Relaxed structures: Zr3Ta4C7

In Zr3Ta4C7, one Zr atom in 9 (site 1 of 2) was replaced by Sc, Ti or Hf. All runs used one cell of 42 atoms, in which the atoms and the lattice relaxed.

Zr3Ta4C7 (C2/m), relaxed in r2SCAN:
{"group": "C2/m", "cell": {"a": 5.585, "b": 3.224, "c": 18.546, "beta": 95.74}, "sites": [["C", "2a", 0, 0, 0], ["C", "4i", 0.0708, 0.5, 0.7125], ["C", "4i", 0.1414, 0, 0.4241], ["C", "4i", 0.2171, 0.5, 0.1513], ["Ta", "4i", 0.0732, 0, 0.2189], ["Ta", "4i", 0.2149, 0, 0.6439], ["Zr", "2d", 0, 0.5, 0.5], ["Zr", "4i", 0.142, 0.5, 0.9258]]}

Zr3Ta4C7 (C2/m), relaxed in PBEsol:
{"group": "C2/m", "cell": {"a": 5.547, "b": 3.203, "c": 18.429, "beta": 95.73}, "sites": [["C", "2a", 0, 0, 0], ["C", "4i", 0.0708, 0.5, 0.7126], ["C", "4i", 0.1415, 0, 0.4242], ["C", "4i", 0.217, 0.5, 0.1509], ["Ta", "4i", 0.0732, 0, 0.2187], ["Ta", "4i", 0.2148, 0, 0.6437], ["Zr", "2d", 0, 0.5, 0.5], ["Zr", "4i", 0.1419, 0.5, 0.9259]]}

Zr3Ta4C7 (C2/m), relaxed in HSE06:
{"group": "C2/m", "cell": {"a": 5.566, "b": 3.213, "c": 18.47, "beta": 95.75}, "sites": [["C", "2a", 0, 0, 0], ["C", "4i", 0.0709, 0.5, 0.7126], ["C", "4i", 0.1416, 0, 0.4244], ["C", "4i", 0.2169, 0.5, 0.1508], ["Ta", "4i", 0.0731, 0, 0.2189], ["Ta", "4i", 0.2148, 0, 0.644], ["Zr", "2d", 0, 0.5, 0.5], ["Zr", "4i", 0.142, 0.5, 0.9259]]}

Zr3Ta4C7 (C2/m), relaxed in HSE12:
{"group": "C2/m", "cell": {"a": 5.562, "b": 3.211, "c": 18.45, "beta": 95.76}, "sites": [["C", "2a", 0, 0, 0], ["C", "4i", 0.0709, 0.5, 0.7126], ["C", "4i", 0.1416, 0, 0.4245], ["C", "4i", 0.2169, 0.5, 0.1508], ["Ta", "4i", 0.0731, 0, 0.219], ["Ta", "4i", 0.2148, 0, 0.6441], ["Zr", "2d", 0, 0.5, 0.5], ["Zr", "4i", 0.1421, 0.5, 0.9258]]}

Sc substituting for Zr (site 1 of 2) in Zr3Ta4C7 (C2/m), 1 in 9, relaxed in r2SCAN:
{"group": "C2/m", "cell": {"a": 5.58, "b": 9.662, "c": 18.539, "beta": 95.75}, "sites": [["C", "2b", 0, 0.5, 0], ["C", "4g", 0, 0.1665, 0], ["C", "4i", 0.0708, 0, 0.7124], ["C", "4i", 0.1419, 0.5, 0.4241], ["C", "4i", 0.217, 0, 0.1514], ["C", "8j", 0.0707, "1/3", 0.7122], ["C", "8j", 0.1411, 0.1664, 0.4241], ["C", "8j", 0.2172, 0.3334, 0.1513], ["Sc", "2c", 0, 0, 0.5], ["Ta", "4i", 0.0749, 0.5, 0.2191], ["Ta", "4i", 0.2182, 0.5, 0.6434], ["Ta", "8j", 0.0724, 0.1658, 0.2191], ["Ta", "8j", 0.213, 0.165, 0.6434], ["Zr", "4h", 0, 0.3333, 0.5], ["Zr", "4i", 0.1421, 0, 0.926], ["Zr", "8j", 0.1418, 0.3333, 0.9255]]}

Sc substituting for Zr (site 1 of 2) in Zr3Ta4C7 (C2/m), 1 in 9, relaxed in PBEsol:
{"group": "C2/m", "cell": {"a": 5.542, "b": 9.598, "c": 18.421, "beta": 95.75}, "sites": [["C", "2b", 0, 0.5, 0], ["C", "4g", 0, 0.1666, 0], ["C", "4i", 0.0708, 0, 0.7124], ["C", "4i", 0.1422, 0.5, 0.4244], ["C", "4i", 0.217, 0, 0.151], ["C", "8j", 0.0707, 0.3333, 0.7122], ["C", "8j", 0.1411, 0.1663, 0.4244], ["C", "8j", 0.217, 0.3333, 0.151], ["Sc", "2c", 0, 0, 0.5], ["Ta", "4i", 0.0742, 0.5, 0.2189], ["Ta", "4i", 0.2174, 0.5, 0.6433], ["Ta", "8j", 0.0727, 0.1662, 0.2189], ["Ta", "8j", 0.2134, 0.1654, 0.6433], ["Zr", "4h", 0, 0.3333, 0.5], ["Zr", "4i", 0.1419, 0, 0.9259], ["Zr", "8j", 0.1418, 0.3333, 0.9256]]}

Sc substituting for Zr (site 1 of 2) in Zr3Ta4C7 (C2/m), 1 in 9, relaxed in HSE06:
{"group": "C2/m", "cell": {"a": 5.561, "b": 9.629, "c": 18.463, "beta": 95.75}, "sites": [["C", "2b", 0, 0.5, 0], ["C", "4g", 0, 0.1665, 0], ["C", "4i", 0.0708, 0, 0.7124], ["C", "4i", 0.1419, 0.5, 0.4243], ["C", "4i", 0.2167, 0, 0.1509], ["C", "8j", 0.0708, 0.3333, 0.7123], ["C", "8j", 0.1412, 0.1664, 0.4243], ["C", "8j", 0.217, 0.3334, 0.1508], ["Sc", "2c", 0, 0, 0.5], ["Ta", "4i", 0.0757, 0.5, 0.219], ["Ta", "4i", 0.2188, 0.5, 0.6435], ["Ta", "8j", 0.0719, 0.1654, 0.219], ["Ta", "8j", 0.2128, 0.1647, 0.6435], ["Zr", "4h", 0, 0.3333, 0.5], ["Zr", "4i", 0.1421, 0, 0.9262], ["Zr", "8j", 0.1418, 0.3333, 0.9255]]}

Sc substituting for Zr (site 1 of 2) in Zr3Ta4C7 (C2/m), 1 in 9, relaxed in HSE12:
{"group": "C2/m", "cell": {"a": 5.557, "b": 9.622, "c": 18.446, "beta": 95.76}, "sites": [["C", "2b", 0, 0.5, 0], ["C", "4g", 0, 0.1664, 0], ["C", "4i", 0.0708, 0, 0.7124], ["C", "4i", 0.142, 0.5, 0.4244], ["C", "4i", 0.2165, 0, 0.1509], ["C", "8j", 0.0708, 0.3333, 0.7123], ["C", "8j", 0.1412, 0.1664, 0.4244], ["C", "8j", 0.217, 0.3335, 0.1508], ["Sc", "2c", 0, 0, 0.5], ["Ta", "4i", 0.0763, 0.5, 0.2191], ["Ta", "4i", 0.2195, 0.5, 0.6436], ["Ta", "8j", 0.0716, 0.1651, 0.219], ["Ta", "8j", 0.2125, 0.1644, 0.6436], ["Zr", "4h", 0, 0.3333, 0.5], ["Zr", "4i", 0.1422, 0, 0.9263], ["Zr", "8j", 0.1417, 0.3333, 0.9254]]}

Ti substituting for Zr (site 1 of 2) in Zr3Ta4C7 (C2/m), 1 in 9, relaxed in r2SCAN:
{"group": "C2/m", "cell": {"a": 5.567, "b": 9.641, "c": 18.485, "beta": 95.74}, "sites": [["C", "2b", 0, 0.5, 0], ["C", "4g", 0, 0.1666, 0], ["C", "4i", 0.0703, 0, 0.7107], ["C", "4i", 0.1493, 0.5, 0.4265], ["C", "4i", 0.2174, 0, 0.1521], ["C", "8j", 0.0704, 0.3333, 0.711], ["C", "8j", 0.1386, 0.1631, 0.4265], ["C", "8j", 0.2173, 0.3333, 0.1521], ["Ta", "4i", 0.0738, 0.5, 0.22], ["Ta", "4i", 0.2162, 0.5, 0.6419], ["Ta", "8j", 0.0734, 0.1666, 0.22], ["Ta", "8j", 0.2133, 0.1657, 0.6419], ["Ti", "2c", 0, 0, 0.5], ["Zr", "4h", 0, 0.3333, 0.5], ["Zr", "4i", 0.1419, 0, 0.9255], ["Zr", "8j", 0.1418, 0.3333, 0.9255]]}

Ti substituting for Zr (site 1 of 2) in Zr3Ta4C7 (C2/m), 1 in 9, relaxed in PBEsol:
{"group": "C2/m", "cell": {"a": 5.53, "b": 9.578, "c": 18.366, "beta": 95.73}, "sites": [["C", "2b", 0, 0.5, 0], ["C", "4g", 0, 0.1667, 0], ["C", "4i", 0.0703, 0, 0.7107], ["C", "4i", 0.1495, 0.5, 0.4268], ["C", "4i", 0.2174, 0, 0.1517], ["C", "8j", 0.0703, 0.3333, 0.7111], ["C", "8j", 0.1387, 0.1631, 0.4268], ["C", "8j", 0.2172, 0.3333, 0.1517], ["Ta", "4i", 0.0736, 0.5, 0.2198], ["Ta", "4i", 0.2152, 0.5, 0.6417], ["Ta", "8j", 0.0735, 0.1666, 0.2198], ["Ta", "8j", 0.2137, 0.1662, 0.6417], ["Ti", "2c", 0, 0, 0.5], ["Zr", "4h", 0, 0.3333, 0.5], ["Zr", "4i", 0.1418, 0, 0.9255], ["Zr", "8j", 0.1418, 0.3333, 0.9255]]}

Ti substituting for Zr (site 1 of 2) in Zr3Ta4C7 (C2/m), 1 in 9, relaxed in HSE06:
{"group": "C2/m", "cell": {"a": 5.547, "b": 9.606, "c": 18.407, "beta": 95.75}, "sites": [["C", "2b", 0, 0.5, 0], ["C", "4g", 0, 0.1666, 0], ["C", "4i", 0.0703, 0, 0.7108], ["C", "4i", 0.1501, 0.5, 0.427], ["C", "4i", 0.2173, 0, 0.1517], ["C", "8j", 0.0704, 0.3333, 0.7111], ["C", "8j", 0.1385, 0.1628, 0.427], ["C", "8j", 0.2172, 0.3333, 0.1517], ["Ta", "4i", 0.0739, 0.5, 0.22], ["Ta", "4i", 0.216, 0.5, 0.6421], ["Ta", "8j", 0.0732, 0.1665, 0.22], ["Ta", "8j", 0.2133, 0.1658, 0.6421], ["Ti", "2c", 0, 0, 0.5], ["Zr", "4h", 0, 0.3333, 0.5], ["Zr", "4i", 0.142, 0, 0.9256], ["Zr", "8j", 0.1419, 0.3333, 0.9255]]}

Ti substituting for Zr (site 1 of 2) in Zr3Ta4C7 (C2/m), 1 in 9, relaxed in HSE12:
{"group": "C2/m", "cell": {"a": 5.543, "b": 9.599, "c": 18.387, "beta": 95.76}, "sites": [["C", "2b", 0, 0.5, 0], ["C", "4g", 0, 0.1666, 0], ["C", "4i", 0.0703, 0, 0.7108], ["C", "4i", 0.1505, 0.5, 0.4271], ["C", "4i", 0.2172, 0, 0.1516], ["C", "8j", 0.0704, 0.3333, 0.711], ["C", "8j", 0.1384, 0.1626, 0.4271], ["C", "8j", 0.2172, 0.3333, 0.1516], ["Ta", "4i", 0.0741, 0.5, 0.2202], ["Ta", "4i", 0.2162, 0.5, 0.6421], ["Ta", "8j", 0.0731, 0.1663, 0.2201], ["Ta", "8j", 0.2131, 0.1657, 0.6422], ["Ti", "2c", 0, 0, 0.5], ["Zr", "4h", 0, 0.3333, 0.5], ["Zr", "4i", 0.142, 0, 0.9256], ["Zr", "8j", 0.1419, 0.3333, 0.9254]]}

Hf substituting for Zr (site 1 of 2) in Zr3Ta4C7 (C2/m), 1 in 9, relaxed in r2SCAN:
{"group": "C2/m", "cell": {"a": 5.582, "b": 9.667, "c": 18.529, "beta": 95.74}, "sites": [["C", "2b", 0, 0.5, 0], ["C", "4g", 0, 0.1667, 0], ["C", "4i", 0.0707, 0, 0.7122], ["C", "4i", 0.144, 0.5, 0.4248], ["C", "4i", 0.2172, 0, 0.1515], ["C", "8j", 0.0707, 0.3333, 0.7122], ["C", "8j", 0.1405, 0.1655, 0.4248], ["C", "8j", 0.2171, 0.3333, 0.1515], ["Hf", "2c", 0, 0, 0.5], ["Ta", "4i", 0.0735, 0.5, 0.2192], ["Ta", "4i", 0.2149, 0.5, 0.6436], ["Ta", "8j", 0.0733, 0.1666, 0.2192], ["Ta", "8j", 0.2147, 0.1666, 0.6436], ["Zr", "4h", 0, 0.3333, 0.5], ["Zr", "4i", 0.142, 0, 0.9258], ["Zr", "8j", 0.1419, 0.3333, 0.9257]]}

Hf substituting for Zr (site 1 of 2) in Zr3Ta4C7 (C2/m), 1 in 9, relaxed in PBEsol:
{"group": "C2/m", "cell": {"a": 5.545, "b": 9.603, "c": 18.414, "beta": 95.73}, "sites": [["C", "2b", 0, 0.5, 0], ["C", "4g", 0, 0.1667, 0], ["C", "4i", 0.0708, 0, 0.7123], ["C", "4i", 0.1437, 0.5, 0.4249], ["C", "4i", 0.2171, 0, 0.1511], ["C", "8j", 0.0707, 0.3333, 0.7123], ["C", "8j", 0.1407, 0.1657, 0.4249], ["C", "8j", 0.217, 0.3333, 0.1511], ["Hf", "2c", 0, 0, 0.5], ["Ta", "4i", 0.0733, 0.5, 0.219], ["Ta", "4i", 0.2146, 0.5, 0.6435], ["Ta", "8j", 0.0733, 0.1667, 0.219], ["Ta", "8j", 0.2149, 0.1667, 0.6435], ["Zr", "4h", 0, 0.3333, 0.5], ["Zr", "4i", 0.1419, 0, 0.9258], ["Zr", "8j", 0.1419, 0.3333, 0.9258]]}

Hf substituting for Zr (site 1 of 2) in Zr3Ta4C7 (C2/m), 1 in 9, relaxed in HSE06:
{"group": "C2/m", "cell": {"a": 5.563, "b": 9.635, "c": 18.458, "beta": 95.76}, "sites": [["C", "2b", 0, 0.5, 0], ["C", "4g", 0, 0.1667, 0], ["C", "4i", 0.0708, 0, 0.7124], ["C", "4i", 0.1434, 0.5, 0.425], ["C", "4i", 0.217, 0, 0.151], ["C", "8j", 0.0708, 0.3333, 0.7123], ["C", "8j", 0.1409, 0.1659, 0.425], ["C", "8j", 0.2169, 0.3333, 0.151], ["Hf", "2c", 0, 0, 0.5], ["Ta", "4i", 0.0734, 0.5, 0.2191], ["Ta", "4i", 0.2149, 0.5, 0.6438], ["Ta", "8j", 0.0731, 0.1666, 0.2191], ["Ta", "8j", 0.2147, 0.1666, 0.6438], ["Zr", "4h", 0, 0.3333, 0.5], ["Zr", "4i", 0.142, 0, 0.9258], ["Zr", "8j", 0.142, 0.3333, 0.9258]]}

Hf substituting for Zr (site 1 of 2) in Zr3Ta4C7 (C2/m), 1 in 9, relaxed in HSE12:
{"group": "C2/m", "cell": {"a": 5.56, "b": 9.628, "c": 18.439, "beta": 95.76}, "sites": [["C", "2b", 0, 0.5, 0], ["C", "4g", 0, 0.1667, 0], ["C", "4i", 0.0708, 0, 0.7124], ["C", "4i", 0.1433, 0.5, 0.425], ["C", "4i", 0.2169, 0, 0.1509], ["C", "8j", 0.0708, 0.3333, 0.7123], ["C", "8j", 0.141, 0.1659, 0.425], ["C", "8j", 0.2169, 0.3333, 0.1509], ["Hf", "2c", 0, 0, 0.5], ["Ta", "4i", 0.0735, 0.5, 0.2192], ["Ta", "4i", 0.215, 0.5, 0.6439], ["Ta", "8j", 0.073, 0.1665, 0.2192], ["Ta", "8j", 0.2146, 0.1666, 0.6439], ["Zr", "4h", 0, 0.3333, 0.5], ["Zr", "4i", 0.1421, 0, 0.9258], ["Zr", "8j", 0.142, 0.3333, 0.9258]]}
